Trigonal Re2Mo2S7Se from first principles

Re2Mo2S7Se was built from W2Mo2S7Se (P3m1; itself made from WS2 by substitution) by replacing W by Re.

How was it computed?
PBE+D3(BJ): plane-wave DFT (GPAW), gave the structure

Computing times, on virtual CPUs of a shared server
Method | k-points | One run
PBE+D3(BJ) (GPAW) | 12×12×2 | 3.3 min on 8 CPUs
One run is the wall time to compute the 12-atom cell from scratch, at fixed geometry with those k-points, plus any analysis of its bands, orbitals and charges, which differs between methods.

A machine-learned potential finds that this structure, once disturbed, distorts and gains at least 18 meV per atom. The density of states is a broadened average over interpolated bands, and can be 20% or more from the value at the Fermi level itself. The formation energy's elemental references include the S8 molecule.

Where are the atoms?
Trigonal, P3m1 (No. 156), with a = 3.137 Å, c = 24.237 Å
S 1a (0, 0, 0.3134), 1a (0, 0, 0.4431), 1b (1/3, 2/3, 0.1940), 1a (0, 0, 0.8055), 1b (1/3, 2/3, 0.5596), 1a (0, 0, 0.9354), 1b (1/3, 2/3, 0.6890)
Se 1b (1/3, 2/3, 0.0555)
Mo 1b (1/3, 2/3, 0.3782), 1b (1/3, 2/3, 0.8704)
Re 1a (0, 0, 0.1314), 1a (0, 0, 0.6244)

What does the calculation predict?
Property | PBE+D3(BJ)
Formation energy (eV/atom) | −0.673
Volume per atom (Å³) | 17.22
Density of states within 0.4 eV of E_F (states/eV per atom) | 0.44

It has no band gap in PBE+D3(BJ), and the states at the Fermi level are mainly Re d.